Crystal record: Hf2ZnAl (Pmmm)

Hf2ZnAl was modelled from Zr2ZnAl (Pmmm) by replacing Zr by Hf.

Our DFT code relaxed the cell in r2SCAN, with our DFT code's soft PAW datasets, plane waves to 500 eV, Gaussian smearing of 0.1 eV. A copy was also relaxed with the hybrid HSE06 (our DFT code), PBEsol (our DFT code) and the machine-learned potential MACE-MPA-0.

Computing times, on virtual CPUs of a shared AMD EPYC server
Method | k-points | One run
r2SCAN (our DFT code) | 12×9×6 | 51 s on 1 CPU
r2SCAN (GPAW) | 12×9×6 | not given
PBEsol (our DFT code) | 12×9×6 | 26 s on 1 CPU
r2SCAN+D3(BJ)-ATM+SOC (our DFT code) | 12×9×6 | 55 s on 2 CPUs
HSE12 (our DFT code) | 10×7×5 | 65 s on 2 CPUs
HSE06 (our DFT code) | 10×7×5 | 48 s on 2 CPUs
MACE-MPA-0 | n/a | under 1 s on 1 CPU
One run is the wall time to compute the 4-atom cell from scratch, at fixed geometry with those k-points, plus any analysis of its bands, orbitals and charges, which differs between methods.

HSE06 tends to make a metal's bands too wide and its moments too large, so a GGA is often nearer to measurement. The density of states is a broadened average over interpolated bands, and can be 20% or more from the value at the Fermi level itself.

The crystal is orthorhombic, Pmmm (No. 47), with a = 3.019 Å, b = 3.968 Å, c = 6.067 Å. Its sites are Al 1h (1/2, 1/2, 1/2); Zn 1f (1/2, 1/2, 0); Hf 2q (0, 0, 0.248).

Formation energy (eV/atom): r2SCAN gives −0.284, HSE06 gives −0.248, PBEsol gives −0.270, MACE-MPA-0 gives −0.263
Volume per atom (Å³): r2SCAN gives 18.16, HSE06 gives 18.51, PBEsol gives 17.79, MACE-MPA-0 gives 18.34
Bulk modulus (GPa): r2SCAN gives 116, HSE06 gives 110, PBEsol gives 117, MACE-MPA-0 gives 106
Density of states at E_F (states/eV per atom): r2SCAN gives 0.67, HSE06 gives 0.58, PBEsol gives 0.69
Shear modulus (GPa): r2SCAN gives 52, HSE06 gives 50, PBEsol gives 53, MACE-MPA-0 gives 56
Debye temperature from elasticity (K): r2SCAN gives 286, HSE06 gives 281, PBEsol gives 285, MACE-MPA-0 gives 296
Highest phonon at Γ (cm⁻¹): HSE06 gives 280, PBEsol gives 294, MACE-MPA-0 gives 271

It has no band gap in r2SCAN, and the states at the Fermi level are mainly Hf d. It has none in HSE12 or HSE06 either.

At 0 K, PBEsol finds no imaginary vibration at the zone centre.